Relaxed structures: SnSi5Ge5C

In SnSi5Ge5C, every Sn atom was replaced by Zr, Hf or Pb. Each began in the structure of SnSi5Ge5C, and the atoms and the lattice relaxed within its symmetry.

SnSi5Ge5C (Cm), relaxed in revPBE (SIESTA):
{"group": "Cm", "cell": {"a": 12.954, "b": 3.949, "c": 11.156, "beta": 115.22}, "sites": [["C", "2a", 0.1622, 0, 0.1845], ["Ge", "2a", 0.0082, 0.5, 0.8901], ["Ge", "2a", 0.1706, 0, 0.7109], ["Ge", "2a", 0.3366, 0.5, 0.0533], ["Ge", "2a", 0.3394, 0.5, 0.5458], ["Ge", "2a", 0.4812, 0, 0.3642], ["Si", "2a", 0.0048, 0, 0.4997], ["Si", "2a", 0.02, 0, 0.0262], ["Si", "2a", 0.1731, 0.5, 0.8382], ["Si", "2a", 0.3029, 0, 0.1627], ["Si", "2a", 0.3407, 0, 0.6743], ["Sn", "2a", 0.1603, 0.5, 0.3]]}

ZrSi5Ge5C (Cm), relaxed in revPBE (SIESTA):
{"group": "Cm", "cell": {"a": 12.41, "b": 3.963, "c": 11.446, "beta": 116.4}, "sites": [["C", "2a", 0.1694, 0, 0.1925], ["Ge", "2a", 0.0015, 0.5, 0.9007], ["Ge", "2a", 0.0108, 0.5, 0.3636], ["Ge", "2a", 0.1435, 0, 0.7016], ["Ge", "2a", 0.3146, 0.5, 0.5565], ["Ge", "2a", 0.3312, 0.5, 0.0462], ["Si", "2a", 0.0246, 0, 0.0364], ["Si", "2a", 0.1587, 0.5, 0.8315], ["Si", "2a", 0.3128, 0, 0.1636], ["Si", "2a", 0.3321, 0, 0.6855], ["Si", "2a", 0.4823, 0.5, 0.4762], ["Zr", "2a", 0.2184, 0.5, 0.2957]]}

HfSi5Ge5C (Cm), relaxed in revPBE (SIESTA):
{"group": "Cm", "cell": {"a": 12.843, "b": 3.946, "c": 11.117, "beta": 115.02}, "sites": [["C", "2a", 0.1641, 0, 0.1912], ["Ge", "2a", 0.0063, 0.5, 0.8918], ["Ge", "2a", 0.167, 0, 0.7097], ["Ge", "2a", 0.3299, 0.5, 0.5421], ["Ge", "2a", 0.3353, 0.5, 0.0542], ["Ge", "2a", 0.4918, 0, 0.3646], ["Hf", "2a", 0.1665, 0.5, 0.2848], ["Si", "2a", 0.0003, 0, 0.4973], ["Si", "2a", 0.0214, 0, 0.0318], ["Si", "2a", 0.1717, 0.5, 0.8385], ["Si", "2a", 0.306, 0, 0.1692], ["Si", "2a", 0.3397, 0, 0.675]]}

PbSi5Ge5C (Cm), relaxed in revPBE (SIESTA):
{"group": "Cm", "cell": {"a": 13.037, "b": 3.985, "c": 11.254, "beta": 115.24}, "sites": [["C", "2a", 0.1617, 0, 0.1754], ["Ge", "2a", 0.0091, 0.5, 0.8895], ["Ge", "2a", 0.1712, 0, 0.7119], ["Ge", "2a", 0.3383, 0.5, 0.0526], ["Ge", "2a", 0.3425, 0.5, 0.5526], ["Ge", "2a", 0.4752, 0, 0.3661], ["Pb", "2a", 0.1595, 0.5, 0.3016], ["Si", "2a", 0.0044, 0, 0.5019], ["Si", "2a", 0.0201, 0, 0.0229], ["Si", "2a", 0.1739, 0.5, 0.8386], ["Si", "2a", 0.3024, 0, 0.1598], ["Si", "2a", 0.3417, 0, 0.6772]]}
